Computed properties of TiNiSi2 (Pmmn)

The starting structure is that of TiSi (Pmm2), with 1/2 of the Ti replaced by Ni in one ordered arrangement.

How was it computed?
Structure relaxed by PBEsol in the program GPAW. Relaxed separately: the machine-learned potential PET-OMat-S.

Computing times, on virtual CPUs of a shared server
Method | k-points | One run
PBEsol (GPAW) | 9×6×7 | 1.7 min on 4 CPUs
PET-OMat-S | n/a | under 1 s on 1 CPU
One run is the wall time to compute the 8-atom cell from scratch, at fixed geometry with those k-points, plus any analysis of its bands, orbitals and charges, which differs between methods.

The density of states is a broadened average over interpolated bands, and can be 20% or more from the value at the Fermi level itself. The properties listed below are for a state with no moment on Ni.

What does the calculation predict?
Property | PBEsol | PET-OMat-S
Formation energy (eV/atom) | −0.576 | −0.493
Volume per atom (Å³) | 13.06 | 13.62
Bulk modulus (GPa) | n/a | 139
Density of states at E_F (states/eV per atom) | 0.33 | n/a
Shear modulus (GPa) | n/a | 61
Highest phonon at Γ (cm⁻¹) | 441 | 408

It has no band gap in PBEsol, and the states at the Fermi level are mainly Ti d and Ni d.

What is known of its stability?
At 0 K, PBEsol finds no imaginary vibration at the zone centre.

Where are the atoms?
The crystal is orthorhombic (Pmmn). Its primitive cell in POSCAR format:
TiNiSi2
1.0
3.847 0 0
0 5.5971 0
0 0 4.852
Si Ti Ni
4 2 2
Direct
0 0.7236 0.6305
0 0.2764 0.6305
0.5 0.2236 0.971
0.5 0.7764 0.971
0 0.5 0.1606
0.5 0 0.4409
0.5 0.5 0.6108
0 0 0.9907